Crystal record: ZnGaAl (F-43m)

This crystal was built from CuGaAl (F-43m) by replacing Cu by Zn.

Method
r2SCAN: meta-GGA DFT (our DFT code), gave the structure
HSE06: hybrid DFT (our DFT code), relaxed for itself

Computing times, on virtual CPUs of a shared AMD EPYC server
Method | k-points | One run
r2SCAN (our DFT code) | 12×12×12 | 22 s on 1 CPU
r2SCAN+rVV10 (VASP) | 12×12×12 | not given
HSE06 (our DFT code) | 10×10×10 | 23 s on 4 CPUs
HISS (our DFT code) | 10×10×10 | 24 s on 4 CPUs
One run is the wall time to compute the 3-atom cell from scratch, at fixed geometry with those k-points, plus any analysis of its bands, orbitals and charges, which differs between methods.

The plasma energy is the unscreened one, from the bands' slopes on the Fermi surface, which was sampled on a fine grid of its own, and not on the k-mesh. It is not the plasmon's energy, which is shifted by transitions between bands. Among metals that have been measured, Drude fits to optical data mostly come within 10% of such values for simple and noble metals. They are up to about 40% lower for transition metals and their compounds, and lower still for strongly correlated ones. The resistivity is only the part that phonons cause in a perfect, ordered crystal, by the Boltzmann equation with harmonic phonons and no thermal expansion. In tests, half of 74 compounds measured 1.1 to 2 times r2SCAN's value, or 1.2 to 2.1 times PBEsol's, in part from their defects. A quarter measured more, carbides often several times as much, and a few about a third less than was computed. HSE06 tends to make a metal's bands too wide and its moments too large, so a GGA is often nearer to measurement.

Structure
The crystal is cubic (F-43m). Its primitive cell in fractional coordinates:
a, b, c = 4.205, 4.205, 4.205 Å; α, β, γ = 60°, 60°, 60°
Al 0.25 0.25 0.25
Zn 0 0 0
Ga 0.75 0.75 0.75

Properties
Formation energy (eV/atom): r2SCAN gives 0.042, HSE06 gives 0.075
Volume per atom (Å³): r2SCAN gives 17.53, HSE06 gives 18.12
Resistivity from phonons at 300 K (mean over directions), in μΩ cm: r2SCAN gives 10.09
Drude plasma energy (mean over directions), in eV: r2SCAN gives 7.85

It has no band gap in r2SCAN, and the states at the Fermi level are mainly Ga p and Al p. It has none in HSE06 or HISS either.

Stability
At 0 K, r2SCAN finds no imaginary vibration in a supercell of 192 atoms. In r2SCAN it is unstable against its elements.